Relaxed structures from a DFT study of Zn on Si's site in SiO2 (P3221)

They can include metastable forms and reference structures, such as a clean host or a free molecule. Learned potentials proposed many of the starting structures, and made any amorphous part.

A periodic cell (48 O, 23 Si and 1 Zn atoms, net moment 2 μB), relaxed in DD-RSH-CAM:
72
Lattice="-4.9196 -8.521 0 -9.8392 0 0 0 0 -10.8317" pbc="T T T"
Si -13.425 -6.256 -10.805
Si -6.156 -2.022 -10.787
O -11.985 -5.97 -10.207
O -9.588 -1.915 -10.195
O -7.047 -5.973 -10.139
O -4.733 -1.745 -10.13
O -2.262 -2.486 -9.79
O -9.512 -6.631 -9.73
O -7.178 -2.543 -9.686
O -4.597 -6.675 -9.638
Si -10.977 -6.568 -9.095
Si -3.64 -2.181 -9.069
Si -6.032 -6.421 -8.995
Si -8.638 -2.44 -9.009
O -11.395 -7.987 -8.641
O -9.14 -3.897 -8.541
O -6.527 -7.758 -8.294
O -4.102 -3.512 -8.323
O -3.457 -1.04 -7.98
O -5.92 -5.289 -7.863
O -10.972 -5.534 -7.85
O -8.722 -1.542 -7.741
Zn -7.675 -0.101 -7.457
Si -10 -4.402 -7.294
Si -7.442 -8.518 -7.238
Si -5.041 -4.138 -7.219
O -10.864 -3.259 -6.581
O -5.973 -3.019 -6.556
O -8.375 -7.488 -6.468
O -13.607 -7.164 -6.537
O -9.043 -5.002 -6.158
O -1.616 -0.746 -6.168
O -4.13 -4.706 -6.018
O -6.556 -0.547 -5.779
Si -10.961 -2.099 -5.497
Si -8.569 -6.317 -5.415
Si -3.683 -6.041 -5.305
Si -6.032 -2.055 -5.302
O -9.57 -1.801 -4.777
O -12.076 -5.977 -4.695
O -7.193 -6.009 -4.669
O -4.607 -1.83 -4.682
O -9.647 -6.788 -4.336
O -4.711 -6.633 -4.273
O -7.132 -2.469 -4.255
O -2.158 -2.532 -4.345
Si -11.024 -6.506 -3.599
Si -6.133 -6.43 -3.564
Si -3.526 -2.263 -3.583
Si -8.58 -2.22 -3.61
O -11.562 -7.83 -2.911
O -6.528 -7.806 -2.893
O -9.056 -3.572 -2.943
O -4.06 -3.584 -2.873
O -10.845 -5.388 -2.491
O -5.982 -5.282 -2.482
O -8.484 -1.059 -2.528
O -3.407 -1.092 -2.513
Si -12.476 -8.513 -1.787
Si -7.434 -8.51 -1.785
Si -9.94 -4.271 -1.816
Si -5.028 -4.223 -1.765
O -10.918 -3.206 -1.158
O -13.376 -7.409 -1.081
O -8.333 -7.406 -1.082
O -5.953 -3.126 -1.097
O -8.946 -4.911 -0.755
O -4.13 -4.93 -0.667
O -6.653 -0.706 -0.699
O -1.588 -0.695 -0.707
Si -8.463 -6.228 -0.001
Si -11.005 -2.076 -0.036

A periodic cell (48 O, 23 Si and 1 Zn atoms, charge -2), relaxed in DD-RSH-CAM:
72
Lattice="-4.9196 -8.521 0 -9.8392 0 0 0 0 -10.8317" pbc="T T T"
Si -13.418 -6.266 -10.812
Si -8.48 -6.267 -10.815
Si -6.153 -2.018 -10.762
O -11.981 -5.973 -10.218
O -9.595 -1.94 -10.213
O -7.08 -5.981 -10.104
O -4.728 -1.748 -10.103
O -2.277 -2.514 -9.806
O -9.536 -6.694 -9.737
O -4.632 -6.631 -9.679
O -7.191 -2.526 -9.682
Si -11.011 -6.636 -9.091
Si -6.024 -6.384 -8.959
Si -8.641 -2.381 -8.981
Si -3.636 -2.195 -9.039
O -11.485 -8.04 -8.693
O -9.13 -3.856 -8.521
O -6.51 -7.736 -8.282
O -4.095 -3.5 -8.265
O -3.397 -1.025 -7.999
O -10.927 -5.561 -7.881
O -5.948 -5.219 -7.873
O -8.757 -1.442 -7.773
Si -9.987 -4.422 -7.303
Zn -7.672 0.001 -7.221
Si -2.473 0.001 -7.222
Si -5.067 -4.098 -7.139
O -13.679 -7.078 -6.671
O -10.867 -3.3 -6.57
O -6.008 -2.959 -6.561
O -8.315 -7.492 -6.445
O -9.017 -5.02 -6.175
O -1.594 -0.785 -6.161
O -4.212 -4.664 -5.92
O -6.566 -0.48 -5.749
Si -3.723 -6.14 -5.463
Si -10.944 -2.137 -5.483
Si -8.556 -6.325 -5.403
Si -6.092 -1.884 -5.352
O -12.111 -5.999 -4.762
O -9.552 -1.89 -4.763
O -4.617 -1.828 -4.705
O -7.197 -6.008 -4.635
O -9.646 -6.774 -4.339
O -2.16 -2.54 -4.339
O -4.676 -6.582 -4.23
O -7.061 -2.548 -4.225
Si -11.072 -6.504 -3.681
Si -6.088 -6.411 -3.566
Si -8.498 -2.255 -3.63
Si -3.56 -2.255 -3.628
O -11.541 -7.793 -2.878
O -6.503 -7.786 -2.876
O -9.001 -3.576 -2.897
O -4.071 -3.541 -2.842
O -10.865 -5.355 -2.585
O -8.457 -1.067 -2.555
O -3.392 -1.076 -2.554
O -6.002 -5.277 -2.449
Si -9.946 -4.298 -1.845
Si -5.026 -4.222 -1.766
Si -7.543 0.001 -1.806
Si -2.497 0 -1.806
O -10.922 -3.243 -1.163
O -13.376 -7.451 -1.058
O -8.31 -7.443 -1.059
O -5.944 -3.163 -1.029
O -8.994 -4.981 -0.769
O -4.084 -4.944 -0.713
O -6.626 -0.728 -0.731
O -1.587 -0.736 -0.733
Si -11.008 -2.11 -0.044

A periodic cell (48 O, 23 Si and 1 Zn atoms, charge -1, net moment 1 μB), relaxed in DD-RSH-CAM:
72
Lattice="-4.9196 -8.521 0 -9.8392 0 0 0 0 -10.8317" pbc="T T T"
Si -6.171 -2.043 -10.798
O -12.027 -6.084 -10.197
O -9.621 -1.918 -10.181
O -7.069 -5.973 -10.092
O -4.777 -1.75 -10.088
O -2.307 -2.52 -9.837
O -9.521 -6.696 -9.744
O -4.637 -6.656 -9.659
O -7.214 -2.578 -9.734
Si -10.956 -6.514 -9.118
Si -3.649 -2.181 -9.054
Si -8.641 -2.413 -9.005
Si -6.023 -6.363 -8.934
O -11.469 -8.023 -8.663
O -9.154 -3.874 -8.535
O -6.507 -7.695 -8.23
O -4.064 -3.474 -8.239
O -3.421 -0.967 -8.058
O -10.907 -5.574 -7.853
O -5.931 -5.178 -7.879
O -8.696 -1.48 -7.789
Si -9.958 -4.413 -7.273
Si -7.407 -8.52 -7.22
Si -5.059 -4.062 -7.132
Zn -7.842 -0.061 -7.013
O -13.584 -6.963 -6.732
O -10.859 -3.321 -6.55
O -6.01 -2.921 -6.58
O -8.345 -7.532 -6.412
O -8.988 -5.04 -6.183
O -1.586 -0.813 -6.204
O -4.231 -4.626 -5.892
O -6.531 -0.462 -5.762
Si -3.708 -6.09 -5.463
Si -10.938 -2.138 -5.482
Si -8.562 -6.345 -5.382
Si -6.076 -1.877 -5.348
O -9.529 -1.868 -4.798
O -12.118 -5.956 -4.727
O -4.606 -1.831 -4.708
O -7.203 -6.021 -4.628
O -9.67 -6.769 -4.332
O -4.686 -6.627 -4.297
O -2.139 -2.525 -4.329
O -7.059 -2.529 -4.234
Si -11.086 -6.504 -3.658
Si -6.075 -6.43 -3.584
Si -8.504 -2.264 -3.643
Si -3.544 -2.25 -3.627
O -11.575 -7.809 -2.888
O -6.483 -7.797 -2.879
O -9.029 -3.595 -2.941
O -4.021 -3.555 -2.847
O -3.401 -1.068 -2.555
O -10.861 -5.397 -2.523
O -5.956 -5.288 -2.479
O -8.475 -1.098 -2.547
Si -9.934 -4.307 -1.849
Si -5.003 -4.221 -1.792
Si -7.572 -0.014 -1.813
Si -2.487 -0.004 -1.815
O -13.42 -7.46 -1.078
O -8.299 -7.448 -1.055
O -10.9 -3.262 -1.142
O -5.929 -3.14 -1.096
O -8.965 -4.968 -0.766
O -4.101 -4.938 -0.688
O -6.675 -0.716 -0.696
O -1.574 -0.741 -0.748
Si -8.442 -6.259 -0.005
Si -3.643 -6.29 -0.003
Si -11.015 -2.111 -0.05

A periodic cell (48 O, 23 Si and 1 Zn atoms, charge +4), relaxed in DD-RSH-CAM:
72
Lattice="-4.9196 -8.521 0 -9.8392 0 0 0 0 -10.8317" pbc="T T T"
Si -8.573 -6.29 -10.711
O -9.66 -2.179 -10.437
O -7.176 -2.91 -10.223
O -12.214 -5.975 -10.139
Si -8.674 -3.338 -10.006
O -4.874 -1.751 -9.965
O -4.813 -6.682 -9.879
O -7.273 -5.904 -9.909
O -9.746 -6.767 -9.746
O -2.32 -2.407 -9.702
Si -11.146 -6.4 -9.09
Si -6.076 -6.437 -8.978
Si -3.716 -2.224 -8.989
O -9.018 -3.872 -8.564
O -11.453 -7.905 -8.369
O -6.567 -7.828 -8.369
O -4.104 -3.531 -8.201
O -10.982 -5.398 -7.882
O -3.59 -0.997 -7.874
O -5.773 -5.46 -7.762
O -12.621 -8.048 -7.582
Si -9.942 -4.304 -7.33
Si -7.375 -8.514 -7.228
Zn -10.05 -8.505 -7.116
Si -5.003 -4.243 -7.104
O -7.639 -0.748 -7.127
O -10.737 -3.111 -6.662
O -8.472 -7.513 -6.501
O -6.08 -3.201 -6.525
O -8.995 -4.977 -6.245
O -6.654 -0.707 -6.112
O -1.567 -0.679 -6.15
O -4.058 -4.638 -5.869
Si -11.008 -2.075 -5.488
Si -8.6 -6.256 -5.419
Si -6.275 -2.182 -5.346
O -7.212 -6.042 -4.707
O -4.894 -1.736 -4.692
O -2.406 -2.535 -4.571
O -9.754 -1.847 -4.572
O -9.773 -6.727 -4.456
Si -3.728 -5.153 -4.427
O -7.327 -2.61 -4.287
O -12.072 -5.558 -4.181
O -4.713 -6.305 -3.986
Si -3.694 -2.184 -3.738
Si -6.235 -6.359 -3.49
Si -8.677 -2.272 -3.498
Si -10.99 -6.493 -3.448
O -4.138 -3.822 -3.305
O -11.559 -7.895 -2.988
O -6.625 -7.761 -2.878
O -9.122 -3.6 -2.732
O -3.487 -1.127 -2.576
O -6.274 -5.16 -2.41
O -8.454 -1.135 -2.434
O -10.517 -5.704 -2.132
Si -5.095 -4.221 -1.912
Si -12.464 -8.516 -1.816
Si -7.535 -8.505 -1.812
Si -10.049 -4.281 -1.665
O -5.588 -2.813 -1.433
O -13.372 -7.366 -1.208
O -8.374 -7.337 -1.052
O -11.228 -3.358 -1.15
O -4.145 -4.902 -0.863
O -1.72 -0.748 -0.748
O -6.65 -0.608 -0.638
O -9.062 -4.66 -0.299
Si -3.73 -6.253 -0.112
Si -1.343 -2.135 -0.096
Si -6.085 -1.998 -0.139

A periodic cell (48 O, 23 Si and 1 Zn atoms, charge +2), relaxed in DD-RSH-CAM:
72
Lattice="-4.9196 -8.521 0 -9.8392 0 0 0 0 -10.8317" pbc="T T T"
Si -10.951 -2.027 -10.716
O -12.126 -5.97 -10.2
O -4.643 -1.788 -10.194
O -7.162 -6.09 -10.056
O -9.531 -1.686 -10.08
O -7.086 -2.649 -10.018
O -9.62 -6.807 -9.823
O -4.71 -6.621 -9.651
O -2.168 -2.329 -9.544
Si -11.003 -6.395 -9.201
Si -8.361 -2.23 -9.165
Si -3.65 -2.16 -9.011
Si -6.093 -6.391 -8.922
O -11.414 -7.903 -8.552
O -12.775 -8.277 -8.489
O -8.882 -3.45 -8.292
O -4.131 -3.433 -8.202
O -6.548 -7.717 -8.143
O -10.762 -5.322 -8.06
O -7.884 -1.044 -8.093
O -3.68 -0.891 -7.959
O -5.953 -5.235 -7.834
Si -9.883 -4.205 -7.305
Si -7.517 -8.475 -7.172
Si -5.13 -4.072 -7.127
Zn -5.396 -0.014 -7.051
O -10.859 -3.158 -6.617
O -8.625 -7.491 -6.478
O -6.092 -2.953 -6.543
O -9.025 -4.946 -6.186
O -1.818 -0.762 -6.074
O -4.264 -4.627 -5.894
O -6.532 -0.5 -5.736
Si -8.693 -6.26 -5.386
Si -1.224 -2.107 -5.445
Si -6.249 -1.956 -5.274
O -7.275 -6.145 -4.7
O -9.728 -1.791 -4.671
O -4.8 -1.928 -4.552
O -12.2 -5.684 -4.462
Si -3.859 -5.257 -4.519
O -2.309 -2.694 -4.416
O -9.814 -6.655 -4.349
O -7.288 -2.587 -4.251
O -4.793 -6.457 -4.084
Si -3.641 -2.392 -3.632
Si -8.684 -2.265 -3.564
Si -6.289 -6.544 -3.524
Si -11.145 -6.426 -3.507
O -4.151 -4.036 -3.25
O -6.66 -7.977 -2.963
O -11.707 -7.794 -2.957
O -9.22 -3.599 -2.884
O -6.279 -5.399 -2.388
O -3.4 -1.418 -2.408
O -8.515 -1.149 -2.443
O -10.908 -5.455 -2.271
Si -5.156 -4.406 -1.88
Si -2.564 -0.172 -1.789
Si -7.586 -0.03 -1.811
Si -9.967 -4.317 -1.684
O -5.717 -3.031 -1.393
O -8.378 -7.566 -1.106
O -13.434 -7.536 -1.007
O -4.184 -5.036 -0.824
O -10.851 -3.288 -0.846
O -6.533 -0.668 -0.787
O -8.904 -5.007 -0.722
O -1.583 -0.749 -0.694
Si -5.997 -2.023 -0.173
Si -8.491 -6.376 -0.043
Si -3.708 -6.323 -0.003

A periodic cell (48 O, 23 Si and 1 Zn atoms, charge +1, net moment 3 μB), relaxed in DD-RSH-CAM:
72
Lattice="-4.9196 -8.521 0 -9.8392 0 0 0 0 -10.8317" pbc="T T T"
O -12.032 -6.042 -10.22
O -9.625 -1.908 -10.212
O -7.045 -5.983 -10.137
O -4.733 -1.708 -10.114
O -2.273 -2.518 -9.792
O -9.494 -6.641 -9.746
O -7.151 -2.538 -9.724
O -4.604 -6.701 -9.62
Si -10.93 -6.415 -9.167
Si -8.617 -2.495 -9.164
Si -3.645 -2.188 -9.053
Si -6.041 -6.425 -8.972
O -11.467 -7.926 -8.679
O -9.058 -3.807 -8.41
O -6.518 -7.774 -8.284
O -4.136 -3.507 -8.318
O -3.448 -1.033 -7.983
O -10.929 -5.482 -7.886
O -5.933 -5.283 -7.861
O -8.751 -1.341 -7.947
Si -9.982 -4.369 -7.214
Si -5.081 -4.112 -7.193
Si -2.52 0.001 -7.217
Zn -7.564 -0.039 -7.107
O -10.857 -3.217 -6.573
O -8.374 -7.468 -6.486
O -13.696 -7.136 -6.537
O -6.023 -3.015 -6.547
O -9.06 -5.014 -6.108
O -1.601 -0.74 -6.147
O -4.128 -4.7 -6.027
O -6.473 -0.537 -5.794
Si -8.562 -6.343 -5.384
Si -10.956 -2.083 -5.442
Si -3.697 -6.017 -5.283
Si -6.046 -1.959 -5.317
O -9.51 -1.825 -4.819
O -12.064 -6.003 -4.732
O -7.18 -6.026 -4.666
O -4.581 -1.887 -4.702
O -9.633 -6.812 -4.31
O -2.124 -2.534 -4.292
O -4.695 -6.617 -4.231
O -7.067 -2.536 -4.219
Si -11.028 -6.534 -3.613
Si -8.517 -2.257 -3.637
Si -3.539 -2.294 -3.589
Si -6.135 -6.447 -3.55
O -9.057 -3.594 -2.967
O -11.579 -7.836 -2.9
O -6.54 -7.84 -2.913
O -4.039 -3.639 -2.884
O -10.852 -5.413 -2.497
O -8.482 -1.106 -2.527
O -3.433 -1.135 -2.493
O -6.008 -5.321 -2.438
Si -9.945 -4.284 -1.85
Si -5.03 -4.244 -1.79
Si -7.581 -0.013 -1.808
Si -2.537 -0.013 -1.812
O -10.92 -3.225 -1.166
O -13.425 -7.448 -1.087
O -8.344 -7.41 -1.109
O -5.928 -3.116 -1.125
O -8.971 -4.902 -0.735
O -4.15 -4.938 -0.657
O -6.677 -0.685 -0.675
O -1.618 -0.694 -0.705
Si -1.221 -2.087 -0.071
Si -3.656 -6.288 -0.004
Si -8.432 -6.232 -0.044
Si -6.111 -2.008 -0.009

A periodic cell (48 O and 24 Si atoms), relaxed in HSE06:
72
Lattice="-4.9196 -8.521 0 -9.8392 0 0 0 0 -10.8317" pbc="T T T"
Si -10.967 -2.001 -10.828
O -7.052 -6.063 -10.215
O -11.967 -6.032 -10.215
O -9.529 -1.73 -10.166
O -4.603 -1.744 -10.188
O -9.513 -6.76 -9.667
O -4.584 -6.731 -9.658
O -7.063 -2.48 -9.692
O -2.149 -2.498 -9.684
Si -10.971 -6.502 -9.039
Si -6.05 -6.506 -9.032
Si -8.505 -2.231 -9.027
Si -3.596 -2.242 -9.03
O -11.493 -7.863 -8.359
O -6.544 -7.879 -8.355
O -9.017 -3.608 -8.374
O -4.115 -3.615 -8.371
O -10.907 -5.357 -7.907
O -6.01 -5.355 -7.904
O -8.433 -1.111 -7.866
O -3.51 -1.114 -7.883
Si -12.429 -8.491 -7.208
Si -7.498 -8.506 -7.217
Si -9.97 -4.238 -7.237
Si -5.071 -4.233 -7.231
O -13.378 -7.361 -6.566
O -8.438 -7.367 -6.58
O -10.907 -3.103 -6.59
O -6.006 -3.089 -6.594
O -9.056 -4.877 -6.073
O -4.165 -4.881 -6.064
O -6.58 -0.593 -6.047
O -1.665 -0.615 -6.047
Si -8.54 -6.253 -5.42
Si -3.631 -6.247 -5.411
Si -10.985 -2 -5.416
Si -6.066 -1.983 -5.421
O -12.023 -5.98 -4.76
O -9.532 -1.764 -4.767
O -4.606 -1.762 -4.779
O -7.101 -6.001 -4.748
O -9.567 -6.759 -4.285
O -4.638 -6.753 -4.258
O -7.066 -2.487 -4.261
O -2.151 -2.515 -4.266
Si -11.011 -6.505 -3.623
Si -6.088 -6.517 -3.605
Si -8.52 -2.26 -3.613
Si -3.608 -2.284 -3.626
O -11.531 -7.887 -2.981
O -6.614 -7.905 -2.979
O -4.133 -3.673 -3.002
O -9.03 -3.646 -2.975
O -10.912 -5.393 -2.462
O -6.004 -5.417 -2.429
O -3.528 -1.184 -2.448
O -8.454 -1.147 -2.446
Si -12.443 -8.518 -1.812
Si -9.959 -4.276 -1.817
Si -5.054 -4.27 -1.815
Si -2.603 -0.03 -1.814
O -13.385 -7.39 -1.156
O -8.468 -7.429 -1.155
O -5.966 -3.111 -1.171
O -10.867 -3.131 -1.14
O -9.019 -4.92 -0.68
O -4.108 -4.88 -0.659
O -6.568 -0.612 -0.667
O -1.647 -0.634 -0.667
Si -13.431 -6.259 -0.007
Si -8.514 -6.294 -0.011
Si -6.05 -1.99 -0.015

A periodic cell (48 O and 24 Si atoms), relaxed in DD-RSH-CAM:
72
Lattice="-4.9196 -8.521 0 -9.8392 0 0 0 0 -10.8317" pbc="T T T"
Si -3.645 -6.29 -10.822
Si -1.18 -2.01 -10.823
O -4.686 -1.774 -10.16
O -12.075 -6.04 -10.134
O -7.147 -6.005 -10.142
O -9.602 -1.774 -10.142
O -9.605 -6.692 -9.714
O -4.696 -6.708 -9.7
O -7.145 -2.463 -9.712
O -2.224 -2.438 -9.699
Si -11.016 -6.457 -9.021
Si -6.107 -6.442 -9.016
Si -8.553 -2.2 -9.022
Si -3.646 -2.186 -9.027
O -11.468 -7.803 -8.306
O -6.596 -7.775 -8.3
O -9.035 -3.533 -8.297
O -4.122 -3.52 -8.305
O -10.906 -5.298 -7.933
O -5.984 -5.286 -7.927
O -8.426 -1.034 -7.944
O -3.543 -1.017 -7.948
Si -12.42 -8.48 -7.224
Si -7.538 -8.467 -7.219
Si -9.988 -4.215 -7.216
Si -5.053 -4.213 -7.213
O -13.339 -7.377 -6.541
O -8.467 -7.383 -6.518
O -10.918 -3.122 -6.532
O -5.966 -3.129 -6.503
O -9.099 -4.91 -6.09
O -4.143 -4.915 -6.11
O -6.616 -0.658 -6.101
O -1.716 -0.65 -6.112
Si -8.612 -6.257 -5.399
Si -3.674 -6.264 -5.417
Si -6.135 -1.998 -5.396
Si -1.225 -1.992 -5.417
O -12.129 -6 -4.68
O -7.212 -6.003 -4.691
O -9.659 -1.74 -4.715
O -4.747 -1.733 -4.668
O -4.755 -6.749 -4.354
O -9.668 -6.726 -4.302
O -7.208 -2.471 -4.315
O -2.279 -2.457 -4.319
Si -11.068 -6.477 -3.591
Si -6.138 -6.483 -3.619
Si -8.613 -2.219 -3.612
Si -3.671 -2.208 -3.593
O -11.56 -7.833 -2.919
O -6.611 -7.829 -2.916
O -9.11 -3.57 -2.936
O -4.143 -3.565 -2.903
O -10.92 -5.363 -2.46
O -5.964 -5.358 -2.507
O -8.469 -1.099 -2.488
O -3.521 -1.086 -2.472
Si -7.515 -8.508 -1.793
Si -9.993 -4.252 -1.799
Si -5.051 -4.267 -1.801
Si -7.535 -0.01 -1.8
O -13.371 -7.454 -1.072
O -8.431 -7.413 -1.091
O -10.909 -3.162 -1.088
O -5.983 -3.195 -1.09
O -4.114 -4.953 -0.712
O -9.035 -4.919 -0.712
O -6.589 -0.7 -0.721
O -1.659 -0.666 -0.697
Si -8.557 -6.259 0
Si -6.102 -2.034 -0.004

A periodic cell (48 O, 23 Si and 1 Zn atoms, charge +3, net moment 1 μB), relaxed in HSE06:
72
Lattice="-4.9196 -8.521 0 -9.8392 0 0 0 0 -10.8317" pbc="T T T"
Si -10.923 -1.974 -10.713
O -12.056 -5.957 -10.281
O -4.562 -1.765 -10.243
O -7.088 -6.094 -10.139
O -9.475 -1.629 -10.071
O -7.008 -2.587 -9.905
O -9.558 -6.817 -9.704
O -4.619 -6.646 -9.636
O -2.086 -2.353 -9.494
Si -10.997 -6.37 -9.189
Si -8.351 -2.237 -9.115
Si -6.057 -6.451 -8.97
Si -3.606 -2.215 -9.036
O -11.434 -7.925 -8.552
O -12.826 -8.271 -8.348
O -8.887 -3.483 -8.277
O -4.119 -3.543 -8.305
O -6.522 -7.826 -8.242
O -10.859 -5.304 -8.005
O -7.918 -1.033 -7.925
O -3.681 -0.979 -7.897
O -5.997 -5.321 -7.817
Si -9.944 -4.179 -7.272
Si -7.495 -8.481 -7.184
Si -5.112 -4.146 -7.191
Zn -5.322 -0.044 -7.138
O -8.648 -7.454 -6.559
O -10.907 -3.067 -6.636
O -6.087 -2.965 -6.638
O -9.091 -4.889 -6.108
O -1.804 -0.652 -5.987
O -4.241 -4.617 -5.91
O -6.649 -0.572 -5.861
Si -8.689 -6.249 -5.39
Si -1.213 -2.041 -5.411
Si -6.241 -2.104 -5.294
O -7.229 -6.137 -4.765
O -9.672 -1.746 -4.667
O -4.807 -1.817 -4.613
O -12.141 -5.666 -4.491
Si -3.832 -5.276 -4.534
O -2.295 -2.656 -4.37
O -9.777 -6.75 -4.33
O -7.275 -2.684 -4.252
O -4.747 -6.503 -4.087
Si -3.664 -2.357 -3.623
Si -6.276 -6.565 -3.542
Si -11.127 -6.467 -3.497
Si -8.687 -2.331 -3.535
O -4.191 -3.994 -3.276
O -11.721 -7.891 -3.06
O -6.677 -8.009 -2.985
O -9.252 -3.706 -2.941
O -6.296 -5.407 -2.396
O -3.486 -1.397 -2.363
O -8.483 -1.258 -2.359
O -10.942 -5.531 -2.206
Si -5.2 -4.367 -1.877
Si -2.611 -0.14 -1.771
Si -7.592 -0.036 -1.817
Si -10.011 -4.329 -1.666
O -5.82 -2.977 -1.424
O -13.469 -7.464 -1.124
O -8.469 -7.512 -1.145
O -10.88 -3.204 -0.916
O -4.201 -4.936 -0.783
O -6.525 -0.568 -0.719
O -8.958 -4.94 -0.617
O -1.614 -0.662 -0.631
Si -5.977 -1.966 -0.159
Si -8.497 -6.354 -0.02
Si -3.683 -6.279 -0.049

A periodic cell (48 O, 23 Si and 1 Zn atoms, charge +1, net moment 1 μB), relaxed in HSE06:
72
Lattice="-4.9196 -8.521 0 -9.8392 0 0 0 0 -10.8317" pbc="T T T"
Si -13.394 -6.229 -10.792
Si -10.951 -2.078 -10.818
O -11.899 -5.847 -10.349
O -6.943 -5.972 -10.195
O -9.464 -1.897 -10.223
O -4.572 -1.753 -10.222
O -6.99 -2.703 -9.86
O -9.429 -6.623 -9.715
O -2.122 -2.503 -9.644
O -4.501 -6.492 -9.516
Si -10.946 -6.473 -9.195
Si -8.44 -2.554 -9.202
Si -3.571 -2.176 -9.03
Si -5.994 -6.327 -8.937
O -11.522 -7.896 -8.824
O -8.976 -3.872 -8.486
O -4.106 -3.482 -8.266
O -6.508 -7.682 -8.246
O -3.492 -0.963 -7.986
O -10.947 -5.47 -7.901
O -8.277 -1.468 -7.887
O -9.033 -0.386 -7.942
O -6.009 -5.179 -7.791
Si -9.988 -4.332 -7.296
Si -7.489 -8.424 -7.217
Zn -11.76 -8.369 -7.149
Si -5.117 -4.012 -7.136
O -10.839 -3.079 -6.735
O -6.055 -2.83 -6.564
O -8.51 -7.398 -6.521
O -9.12 -4.893 -6.062
O -1.689 -0.635 -6.076
O -4.218 -4.554 -5.89
Si -10.965 -2.029 -5.515
O -6.728 -0.441 -5.501
Si -8.664 -6.274 -5.387
Si -6.178 -1.893 -5.228
O -9.561 -1.784 -4.786
O -7.253 -6.028 -4.655
O -4.679 -1.793 -4.604
O -12.121 -5.695 -4.499
Si -3.795 -5.227 -4.523
O -2.18 -2.631 -4.415
O -9.745 -6.79 -4.314
O -4.725 -6.456 -4.107
O -7.12 -2.634 -4.143
Si -3.544 -2.322 -3.65
Si -8.599 -2.298 -3.596
Si -11.098 -6.507 -3.512
Si -6.239 -6.503 -3.521
O -4.087 -3.97 -3.257
O -6.595 -7.964 -2.97
O -9.187 -3.681 -3.026
O -11.742 -7.851 -2.946
O -3.375 -1.366 -2.377
O -8.557 -1.199 -2.407
O -10.855 -5.54 -2.257
O -6.202 -5.384 -2.344
Si -5.093 -4.351 -1.848
Si -9.945 -4.32 -1.765
Si -2.534 -0.099 -1.761
Si -7.643 -0.038 -1.759
O -5.75 -2.992 -1.373
O -8.356 -7.454 -1.12
O -10.924 -3.223 -1.11
O -13.472 -7.479 -0.981
O -4.088 -4.923 -0.773
O -8.844 -4.856 -0.72
O -6.593 -0.658 -0.704
O -1.556 -0.676 -0.631
Si -5.984 -2 -0.099
Si -8.386 -6.242 -0.03

A periodic cell (48 O, 23 Si and 1 Zn atoms, net moment 2 μB), relaxed in HSE06:
72
Lattice="-4.9196 -8.521 0 -9.8392 0 0 0 0 -10.8317" pbc="T T T"
Si -13.441 -6.245 -10.805
Si -8.49 -6.246 -10.82
Si -6.11 -1.993 -10.82
O -9.514 -1.879 -10.253
O -11.968 -6.02 -10.203
O -7.04 -5.992 -10.16
O -4.653 -1.72 -10.191
O -9.498 -6.732 -9.666
O -7.09 -2.581 -9.68
O -2.183 -2.491 -9.728
O -4.582 -6.716 -9.61
Si -10.984 -6.603 -9.053
Si -8.579 -2.467 -9.066
Si -3.62 -2.219 -9.062
Si -6.044 -6.46 -8.98
O -11.416 -8.078 -8.578
O -9.15 -3.898 -8.558
O -4.133 -3.588 -8.387
O -6.545 -7.845 -8.336
O -3.51 -1.103 -7.908
O -10.987 -5.561 -7.808
O -5.983 -5.329 -7.822
O -8.619 -1.537 -7.773
Zn -12.782 -8.474 -7.399
Si -10.021 -4.384 -7.279
Si -5.066 -4.158 -7.208
Si -2.561 -0.007 -7.219
O -13.61 -7.102 -6.591
O -10.909 -3.201 -6.631
O -6.019 -2.986 -6.614
O -8.418 -7.429 -6.521
O -9.047 -4.924 -6.109
O -1.639 -0.696 -6.094
O -4.161 -4.641 -5.956
O -6.535 -0.496 -5.823
Si -10.957 -2.081 -5.471
Si -8.545 -6.278 -5.406
Si -3.657 -6.063 -5.374
Si -6.006 -2.01 -5.345
O -12.018 -5.934 -4.755
O -9.506 -1.819 -4.825
O -4.538 -1.822 -4.753
O -7.121 -5.975 -4.719
O -9.582 -6.781 -4.279
O -2.091 -2.559 -4.267
O -4.629 -6.609 -4.209
O -7.054 -2.422 -4.213
Si -11.022 -6.508 -3.619
Si -6.095 -6.454 -3.573
Si -3.524 -2.3 -3.587
Si -8.548 -2.246 -3.609
O -11.579 -7.874 -2.971
O -6.563 -7.863 -2.962
O -9.019 -3.638 -2.964
O -4.082 -3.655 -2.924
O -8.531 -1.1 -2.479
O -3.46 -1.148 -2.462
O -10.889 -5.417 -2.446
O -6.03 -5.352 -2.402
Si -12.503 -8.505 -1.803
Si -7.473 -8.512 -1.801
Si -9.962 -4.271 -1.812
Si -5.052 -4.24 -1.772
O -10.942 -3.146 -1.209
O -5.984 -3.085 -1.167
O -13.424 -7.368 -1.135
O -8.407 -7.386 -1.133
O -9.012 -4.88 -0.662
O -6.662 -0.638 -0.658
O -1.604 -0.623 -0.664
O -4.134 -4.866 -0.607
Si -10.984 -2.034 -0.041
